Trigonal Pt3Se4Te2 from first principles

The starting structure is that of PtSe2 (P-3m1), with 1/3 of the Se replaced by Te in one ordered arrangement.

VASP relaxed the cell in PBE+D3(BJ), with PBE PAW potentials (Se, Te, Pt), a 450 eV cutoff, Gaussian smearing of 0.1 eV.

Computing times, on virtual CPUs of a shared server
Method | k-points | One run
PBE+D3(BJ) (VASP) | 9×9×2 | 3.2 min on 1 CPU
One run is the wall time to compute the 9-atom cell from scratch, at fixed geometry with those k-points, plus any analysis of its bands, orbitals and charges, which differs between methods.

The density of states is a broadened average over interpolated bands, and can be 20% or more from the value at the Fermi level itself. The k-mesh alone can make changes of about 3% in the density of states, so its trend here is hardly resolved. A review of the runs doubts the density of states, as the k-mesh, or the interpolation on it, may be too coarse.

Method | Formation energy (eV/atom) | Volume per atom (Å³) | Density of states at E_F (states/eV per atom)
PBE+D3(BJ) | −0.359 | 21.23 | 0.31

It has no band gap in PBE+D3(BJ), and the states at the Fermi level are mainly Pt d and Se p. With 12×12×3 k-points in place of 9×9×2, PBE+D3(BJ) gives a density of states at E_F of 0.34 states/eV per atom.

Trigonal, P-3m1 (No. 164), with a = 3.875 Å, c = 14.688 Å
Se 2d (2/3, 1/3, 0.4167), 2d (1/3, 2/3, 0.2689)
Te 2d (2/3, 1/3, 0.0866)
Pt 2c (0, 0, 0.1816), 1b (0, 0, 1/2)